Relaxed structures: HgZn7SeTe7

One point defect at a time was put into HgZn7SeTe7: Hg-on-Zn antisite (site 2 of 7); Zn vacancy (site 7 of 7); Se-on-Te antisite (site 7 of 7). The perfect cell has 32 atoms. Its lattice was held, and the atoms relaxed.

A neutral Hg-on-Zn antisite (site 2 of 7) in HgZn7SeTe7 (Pm), 32-atom cell, relaxed in r2SCAN:
32
Lattice="0 -8.6285 0 7.4777 -4.3143 -0.0031 -0.0058 -4.3143 14.2059" pbc="T T T"
Zn 6.363 -8.629 -0.004
Te 2.52 -6.372 2.533
Te 2.52 -2.256 2.533
Te 6.164 -12.943 2.617
Te 6.249 -8.629 2.659
Zn 4.969 -10.785 3.512
Zn 4.969 -6.472 3.512
Zn 1.251 -4.314 3.543
Hg 1.296 -8.629 3.6
Te 4.951 -10.783 6.178
Te 4.951 -6.474 6.178
Te 1.268 -4.314 6.175
Te 1.271 -8.629 6.36
Zn 6.214 -12.943 7.035
Zn 6.248 -8.629 7.014
Zn 2.483 -10.818 7.167
Zn 2.483 -6.439 7.167
Te 6.376 -8.629 9.642
Te 6.344 -12.943 9.656
Te 2.348 -10.798 9.816
Te 2.348 -6.459 9.816
Hg 4.974 -10.773 10.684
Hg 4.974 -6.484 10.684
Zn 1.221 -8.629 10.801
Zn 1.229 -4.314 10.854
Se 1.236 -12.943 13.342
Se 1.23 -8.629 13.296
Te 4.994 -15.095 13.454
Te 4.994 -10.791 13.454
Zn 2.38 -10.771 14.096
Zn 2.38 -6.486 14.096
Zn 6.342 -8.629 14.185

A neutral Hg-on-Zn antisite (site 2 of 7) in HgZn7SeTe7 (Pm), 32-atom cell, relaxed in PBEsol:
32
Lattice="0 -8.5653 0 7.4172 -4.2826 -0.0031 -0.0058 -4.2826 14.0831" pbc="T T T"
Te 2.5 -6.323 2.511
Te 2.5 -2.242 2.511
Te 6.114 -12.848 2.597
Te 6.198 -8.565 2.637
Zn 4.929 -10.704 3.482
Zn 4.929 -6.426 3.482
Zn 1.241 -4.283 3.517
Hg 1.288 -8.565 3.561
Te 4.908 -10.703 6.125
Te 4.908 -6.428 6.125
Te 1.258 -4.283 6.126
Te 1.262 -8.565 6.303
Zn 6.162 -12.848 6.964
Zn 6.196 -8.565 6.951
Zn 2.461 -10.738 7.107
Zn 2.461 -6.392 7.107
Te 6.296 -12.848 9.568
Te 6.326 -8.565 9.56
Te 2.327 -10.72 9.733
Te 2.327 -6.411 9.733
Hg 4.936 -10.697 10.589
Hg 4.936 -6.434 10.589
Zn 1.213 -8.565 10.71
Zn 1.221 -4.283 10.767
Se 1.227 -12.848 13.233
Se 1.221 -8.565 13.184
Te 4.952 -14.983 13.339
Te 4.952 -10.712 13.339
Zn 2.36 -10.692 13.97
Zn 2.36 -6.439 13.97
Zn 6.306 -12.848 14.078
Zn 6.29 -8.565 14.061

A neutral Zn vacancy (site 7 of 7) in HgZn7SeTe7 (Pm), 32-atom cell, relaxed in r2SCAN:
31
Lattice="0 -8.6285 0 7.4777 -4.3143 -0.0031 -0.0058 -4.3143 14.2059" pbc="T T T"
Zn 6.359 -8.629 0.01
Zn 6.348 -4.314 0.038
Te 2.459 -10.789 2.612
Te 2.459 -6.468 2.612
Te 6.241 -12.943 2.689
Te 6.242 -8.629 2.667
Zn 4.951 -10.792 3.601
Zn 1.256 -8.629 3.573
Zn 4.951 -6.465 3.601
Zn 1.256 -4.314 3.613
Te 4.998 -10.711 6.227
Te 1.266 -8.629 6.208
Te 4.998 -6.546 6.227
Te 1.175 -4.314 6.219
Zn 6.19 -12.943 6.981
Zn 2.497 -10.837 7.08
Zn 2.497 -6.42 7.08
Te 6.449 -8.629 9.356
Te 6.331 -12.943 9.648
Te 2.379 -10.797 9.78
Te 2.379 -6.46 9.78
Hg 5.062 -10.623 10.678
Hg 5.062 -6.634 10.678
Zn 1.236 -8.629 10.785
Zn 1.15 -4.314 10.84
Se 1.217 -12.943 13.336
Se 1.228 -8.629 13.309
Te 4.975 -15.104 13.456
Te 4.975 -10.781 13.456
Zn 2.355 -10.781 14.15
Zn 2.355 -6.477 14.15

A neutral Zn vacancy (site 7 of 7) in HgZn7SeTe7 (Pm), 32-atom cell, relaxed in PBEsol:
31
Lattice="0 -8.5653 0 7.4172 -4.2826 -0.0031 -0.0058 -4.2826 14.0831" pbc="T T T"
Zn 6.308 -8.565 0.001
Zn 6.297 -4.283 0.046
Te 2.444 -10.713 2.598
Te 6.192 -8.565 2.639
Te 2.444 -6.418 2.598
Te 6.187 -12.848 2.679
Zn 1.249 -8.565 3.548
Zn 4.914 -10.705 3.585
Zn 4.914 -6.425 3.585
Zn 1.244 -4.283 3.595
Te 4.981 -10.593 6.198
Te 1.258 -8.565 6.162
Te 4.981 -6.537 6.198
Te 1.122 -4.283 6.187
Zn 6.13 -12.848 6.909
Zn 2.483 -10.768 7.008
Zn 2.483 -6.363 7.008
Te 6.39 -8.565 9.218
Te 6.28 -12.848 9.559
Te 2.355 -10.722 9.689
Te 2.355 -6.409 9.689
Hg 5.021 -10.541 10.572
Hg 5.021 -6.59 10.572
Zn 1.229 -8.565 10.693
Zn 1.122 -4.283 10.739
Se 1.206 -12.848 13.221
Se 1.223 -8.565 13.195
Te 4.935 -14.997 13.333
Te 4.935 -10.699 13.333
Zn 2.337 -10.703 14.028
Zn 2.337 -6.428 14.028

A neutral Se-on-Te antisite (site 7 of 7) in HgZn7SeTe7 (Pm), 32-atom cell, relaxed in r2SCAN:
32
Lattice="0 -8.6285 0 7.4777 -4.3143 -0.0031 -0.0058 -4.3143 14.2059" pbc="T T T"
Te 6.247 -12.928 2.632
Te 2.488 -10.786 2.585
Te 6.247 -8.644 2.632
Te 2.469 -6.471 2.582
Zn 4.976 -10.786 3.542
Zn 1.259 -8.626 3.522
Zn 4.972 -6.471 3.485
Zn 1.259 -4.316 3.522
Te 4.966 -10.786 6.209
Te 1.267 -8.624 6.173
Te 4.962 -6.471 6.166
Te 1.267 -4.318 6.173
Zn 6.25 -12.956 7.041
Zn 6.25 -8.615 7.041
Zn 2.465 -10.786 7.121
Zn 2.483 -6.471 7.136
Te 6.358 -12.971 9.683
Te 6.358 -8.6 9.683
Te 2.347 -10.786 9.78
Te 2.367 -6.471 9.815
Hg 4.97 -10.786 10.669
Zn 1.238 -8.632 10.834
Hg 4.961 -6.471 10.825
Zn 1.238 -4.311 10.834
Se 1.234 -12.94 13.329
Se 1.234 -8.631 13.329
Se 4.987 -15.1 13.499
Te 4.986 -10.786 13.456
Zn 2.375 -10.786 14.111
Zn 2.474 -6.471 14.121
Zn 6.29 -13.028 14.166
Zn 6.29 -8.543 14.166

A neutral Se-on-Te antisite (site 7 of 7) in HgZn7SeTe7 (Pm), 32-atom cell, relaxed in PBEsol:
32
Lattice="0 -8.5653 0 7.4172 -4.2826 -0.0031 -0.0058 -4.2826 14.0831" pbc="T T T"
Te 6.195 -12.832 2.61
Te 2.468 -10.707 2.565
Te 6.195 -8.581 2.61
Te 2.447 -6.424 2.558
Zn 4.931 -6.424 3.449
Zn 4.934 -10.707 3.514
Zn 1.25 -8.564 3.492
Zn 1.25 -4.284 3.492
Te 1.258 -8.561 6.121
Te 4.92 -6.424 6.108
Te 1.258 -4.287 6.121
Te 4.925 -10.707 6.158
Zn 6.199 -12.863 6.976
Zn 6.199 -8.55 6.976
Zn 2.443 -10.707 7.061
Zn 2.463 -6.424 7.076
Te 6.307 -12.88 9.599
Te 6.307 -8.534 9.599
Te 2.326 -10.707 9.698
Te 2.345 -6.424 9.73
Hg 4.934 -10.707 10.572
Zn 1.231 -8.568 10.744
Hg 4.919 -6.424 10.732
Zn 1.231 -4.28 10.744
Se 1.225 -12.847 13.219
Se 1.225 -8.566 13.219
Te 4.946 -10.707 13.34
Se 4.945 -14.989 13.381
Zn 6.24 -12.932 14.041
Zn 2.355 -10.707 13.986
Zn 6.24 -8.481 14.041
Zn 2.453 -6.424 13.997
